Computed properties of CrHgTe4 (P2/m)

CrHgTe4 was derived from CrAuTe4 (P2/m) by replacing Au by Hg.

We optimised the atoms and lattice with plane-wave PBEsol in our DFT code, keeping the symmetry. We then ran the hybrid HSE06 (our DFT code) on the result. For comparison we relaxed it with the machine-learned potential MACE-MPA-0.

Computing times, on virtual CPUs of a shared AMD EPYC server
Method | k-points | One run
PBEsol (our DFT code) | 8×6×2 | 97 s on 2 CPUs
r2SCAN (VASP) | 8×6×2 | not given
mTASK (VASP) | 8×6×2 | not given
HSE06 (our DFT code) | 8×6×2 | 87 s on 16 CPUs
MACE-MPA-0 | n/a | under 1 s on 1 CPU
PBEsol+DMFT (w2dynamics) | 8×6×4 | not given
One run is the wall time to compute the 12-atom cell from scratch, at fixed geometry with those k-points, plus any analysis of its bands, orbitals and charges, which differs between methods. DMFT's k-points and times are for primitive cells, which can have fewer atoms, and one run covers its bands and all the iterations of its loop.

HSE06 tends to make a metal's bands too wide and its moments too large, so a GGA is often nearer to measurement. The density of states is a broadened average over interpolated bands, and can be 20% or more from the value at the Fermi level itself. Bulk CrHgTe4 was computed with one antiparallel order, which can lower its symmetry. At its relaxed geometry under PBEsol, the parallel order ends within 15 meV per magnetic atom, so the true order is left open.

Property | PBEsol | HSE06 | MACE-MPA-0
Formation energy (eV/atom) | −0.051 | n/a | −0.102
Volume per atom (Å³) | 27.45 | n/a | 29.99
Density of states within 0.4 eV of E_F (states/eV per atom) | 0.51 | 0.32 | n/a

It has no band gap in PBEsol, and the states at the Fermi level are mainly Te p and Cr d. It has none in HSE06 either. Dynamical mean-field theory (PBEsol+DMFT in w2dynamics; U = 4.5 eV and J = 0.7 eV on Cr d; a static U of 2 eV on Te p) describes the paramagnet at 600 K. Such results depend on U and J, and some true Mott insulators stay metals. The paramagnet is a bad metal, in which d electrons of Cr scatter too strongly to form quasiparticles, so it has no mass enhancement. It has unscreened d moments of up to 3.1 μB.

At 0 K, MACE-MPA-0 finds almost no stiffness against one strain.

The crystal is monoclinic (P2/m). Its 12-atom cell in JSON:
{"lattice_angstrom": [[0.0, -4.01, 0.0], [-5.4139, 0.0, 0.1262], [0.6389, 0.0, -15.1867]], "species": ["Cr", "Cr", "Te", "Te", "Te", "Te", "Te", "Te", "Te", "Te", "Hg", "Hg"], "fractional": [[0.5, 0.0, 0.75], [0.5, 0.0, 0.25], [0.0, 0.72, 0.808], [0.0, 0.28, 0.692], [0.5, 0.7502, 0.5966], [0.5, 0.2498, 0.9034], [0.0, 0.72, 0.308], [0.0, 0.28, 0.192], [0.5, 0.7502, 0.0966], [0.5, 0.2498, 0.4034], [0.0, 0.0, 0.0], [0.0, 0.0, 0.5]]}